Relaxed structures: Ti2N

Biaxial strain was applied to Ti2N in the (100) plane. Positive strain is tensile. The atoms and the rest of the lattice relaxed, so that the only stress is the imposed one.

Ti2N (I41/amd), -0.5% biaxial strain in the (100) plane, relaxed in PBEsol (GPAW):
{"group": "Imma", "cell": {"a": 4.092, "b": 4.124, "c": 8.736}, "sites": [["N", "4e", 0, 0.25, 0.875], ["Ti", "4e", 0, 0.25, 0.1072], ["Ti", "4e", 0, 0.25, 0.6427]]}

Ti2N (I41/amd), -0.5% biaxial strain in the (100) plane, relaxed in PBE (CP2K):
{"group": "Imma", "cell": {"a": 4.132, "b": 4.165, "c": 8.83}, "sites": [["N", "4e", 0, 0.25, 0.875], ["Ti", "4e", 0, 0.25, 0.1069], ["Ti", "4e", 0, 0.25, 0.6431]]}

Ti2N (I41/amd), -1% biaxial strain in the (100) plane, relaxed in PBEsol (GPAW):
{"group": "Imma", "cell": {"a": 4.071, "b": 4.136, "c": 8.693}, "sites": [["N", "4e", 0, 0.25, 0.875], ["Ti", "4e", 0, 0.25, 0.1078], ["Ti", "4e", 0, 0.25, 0.6421]]}

Ti2N (I41/amd), -1% biaxial strain in the (100) plane, relaxed in PBE (CP2K):
{"group": "Imma", "cell": {"a": 4.111, "b": 4.178, "c": 8.786}, "sites": [["N", "4e", 0, 0.25, 0.875], ["Ti", "4e", 0, 0.25, 0.1075], ["Ti", "4e", 0, 0.25, 0.6424]]}

Ti2N (I41/amd), -1.5% biaxial strain in the (100) plane, relaxed in PBEsol (GPAW):
{"group": "Imma", "cell": {"a": 4.051, "b": 4.148, "c": 8.649}, "sites": [["N", "4e", 0, 0.25, 0.8751], ["Ti", "4e", 0, 0.25, 0.1085], ["Ti", "4e", 0, 0.25, 0.6414]]}

Ti2N (I41/amd), -1.5% biaxial strain in the (100) plane, relaxed in PBE (CP2K):
{"group": "Imma", "cell": {"a": 4.09, "b": 4.192, "c": 8.741}, "sites": [["N", "4e", 0, 0.25, 0.8751], ["Ti", "4e", 0, 0.25, 0.1081], ["Ti", "4e", 0, 0.25, 0.6418]]}

Ti2N (I41/amd), -1.5% biaxial strain in the (100) plane, other dimensions held, relaxed in PBEsol (GPAW):
{"group": "Imma", "cell": {"a": 4.051, "b": 4.112, "c": 8.649}, "sites": [["N", "4e", 0, 0.25, 0.8751], ["Ti", "4e", 0, 0.25, 0.1085], ["Ti", "4e", 0, 0.25, 0.6415]]}

Ti2N (I41/amd), -1.5% biaxial strain in the (100) plane, other dimensions held, relaxed in PBE (CP2K):
{"group": "Imma", "cell": {"a": 4.09, "b": 4.152, "c": 8.741}, "sites": [["N", "4e", 0, 0.25, 0.8751], ["Ti", "4e", 0, 0.25, 0.1082], ["Ti", "4e", 0, 0.25, 0.6418]]}
